Relaxed structures: Ti4Al2CN

In Ti4Al2CN, one Al atom in 8 was replaced by Fe or Ga. All runs used one cell of 32 atoms, in which the atoms and the lattice relaxed.

Fe substituting for Al in Ti4Al2CN (P-3m1), 1 in 8, relaxed in PBE (Quantum ESPRESSO) (doubtful):
{"group": "P3m1", "cell": {"a": 6.047, "c": 13.581}, "sites": [["Al", "1c", "2/3", "1/3", 0.252], ["Al", "3d", 0.1671, 0.3341, 0.2523], ["Al", "3d", 0.5034, 0.0068, 0.7483], ["C", "1b", "1/3", "2/3", 0.9974], ["C", "3d", 0.3325, 0.1662, 0.9989], ["Fe", "1a", 0, 0, 0.74], ["N", "1b", "1/3", "2/3", 0.502], ["N", "3d", 0.3331, 0.1666, 0.5017], ["Ti", "1a", 0, 0, 0.0849], ["Ti", "1a", 0, 0, 0.4171], ["Ti", "1c", "2/3", "1/3", 0.5832], ["Ti", "1c", "2/3", "1/3", 0.9145], ["Ti", "3d", 0.0006, 0.5003, 0.4182], ["Ti", "3d", 0.0011, 0.5006, 0.0836], ["Ti", "3d", 0.1628, 0.3256, 0.5883], ["Ti", "3d", 0.1641, 0.3282, 0.9115]]}

Ga substituting for Al in Ti4Al2CN (P-3m1), 1 in 8, relaxed in PBE (Quantum ESPRESSO):
{"group": "P3m1", "cell": {"a": 6.072, "c": 13.608}, "sites": [["Al", "1c", "2/3", "1/3", 0.2518], ["Al", "3d", 0.1667, 0.3334, 0.2518], ["Al", "3d", 0.5007, 0.0013, 0.7483], ["C", "1b", "1/3", "2/3", 0.9993], ["C", "3d", 0.3331, 0.1665, 0.9994], ["Ga", "1a", 0, 0, 0.7482], ["N", "1b", "1/3", "2/3", 0.5007], ["N", "3d", 0.3332, 0.1666, 0.5005], ["Ti", "1a", 0, 0, 0.0845], ["Ti", "1a", 0, 0, 0.4167], ["Ti", "1c", "2/3", "1/3", 0.5838], ["Ti", "1c", "2/3", "1/3", 0.9151], ["Ti", "3d", 0.0002, 0.5001, 0.0845], ["Ti", "3d", 0.0002, 0.5001, 0.4166], ["Ti", "3d", 0.1666, 0.3332, 0.9144], ["Ti", "3d", 0.1667, 0.3334, 0.5845]]}
